AlInNb2O8 (P2)

This crystal was derived from InNbO4 (P2/c) by replacing 50% of the In by Al in an ordered pattern.

We optimised the atoms and lattice with plane-wave HSE06 in our DFT code, keeping the symmetry. For comparison we relaxed it with r2SCAN (our DFT code) and the machine-learned potential SevenNet-l3i5+D3(BJ).

Computing times, on virtual CPUs of a shared AMD EPYC server
Method | k-points | One run
HSE06 (our DFT code) | 5×4×5 | 89 s on 2 CPUs
r2SCAN (our DFT code) | 5×4×5 | 61 s on 1 CPU
r2SCAN+D3(BJ)-ATM (our DFT code) | 5×4×5 | 37 s on 1 CPU
OFR2 (VASP) | 5×4×5 | not given
HISS (our DFT code) | 4×3×4 | 1.7 min on 1 CPU
HSE06+BSE (VASP) | 5×4×5 | not given
SevenNet-l3i5+D3(BJ) | n/a | under 1 s on 1 CPU
One run is the wall time to compute the 12-atom cell from scratch, at fixed geometry with those k-points, plus any analysis of its bands, orbitals and charges, which differs between methods. Semilocal runs correct the energies, forces and stresses of HISS (our DFT code) for a coarse k-mesh, and a single run's time leaves them out. The time of a method with +BSE in its name includes its semilocal bands and screening, but not the run whose gap it borrows.

data_AlInNb2O8
_symmetry_space_group_name_H-M 'P2'
_symmetry_Int_Tables_number 3
_cell_length_a 4.662
_cell_length_b 5.644
_cell_length_c 5.013
_cell_angle_alpha 90
_cell_angle_beta 90.11
_cell_angle_gamma 90
loop_
_atom_site_label
_atom_site_fract_x
_atom_site_fract_y
_atom_site_fract_z
O1 0.7722 0.1298 0.1844
O2 0.2348 0.8936 0.3584
O3 0.263 0.3784 0.3246
O4 0.7067 0.6029 0.1772
Nb1 0.5 0.675 0.5
Nb2 0.5 0.3144 0
Al1 0 0.169 0.5
In1 0 0.832 0

Nb has 6 O at 1.88 to 2.19 Å; Al has 6 O at 1.92 to 2.03 Å; In has 6 O at 2.08 to 2.19 Å.

At 0 K, HSE06 finds no imaginary vibration at the zone centre. Its HSE06 energy of mixing from InNbO4 and AlNbO4 in the P2/c structure is +31 meV/atom.

Property | Method and value
Band gap (eV) | HSE06 gives 4.86, r2SCAN gives 3.71
Formation energy (eV/atom) | HSE06 gives −2.590, r2SCAN gives −2.764, SevenNet-l3i5+D3(BJ) gives −2.464
Volume per atom (Å³) | HSE06 gives 10.99, r2SCAN gives 11.07, SevenNet-l3i5+D3(BJ) gives 11.34
Bulk modulus (GPa) | SevenNet-l3i5+D3(BJ) gives 186
Harmonic-mean hole mass (m_e) | r2SCAN gives 1.82

In HSE06 the gap is indirect. Excitons were added by the Bethe-Salpeter equation (HSE06+BSE, in VASP), on PBEsol bands moved rigidly to the gap of HSE06. In tests, such excitons' binding energies lay up to 35% above those of published calculations. The ions are held still. In a polar crystal their screening weakens the real binding, at times severalfold if it is well under 1 eV. The equation's k-mesh and limited bands can put its refractive index 5% off, or 10% near the absorption edge. HSE06's gap is often 1 to 3 eV too narrow in a wide-gap crystal, and about 1 eV in a thin film, which puts the excitons too low by as much, and an index up to 15% too high. In HSE06+BSE, the lowest direct exciton's binding energy is 0.75 eV, the lowest bright exciton's energy is 4.35 eV and the mean refractive index at 589 nm is 2.30. The binding energy counts from the smallest direct gap, and that exciton is dark or weak.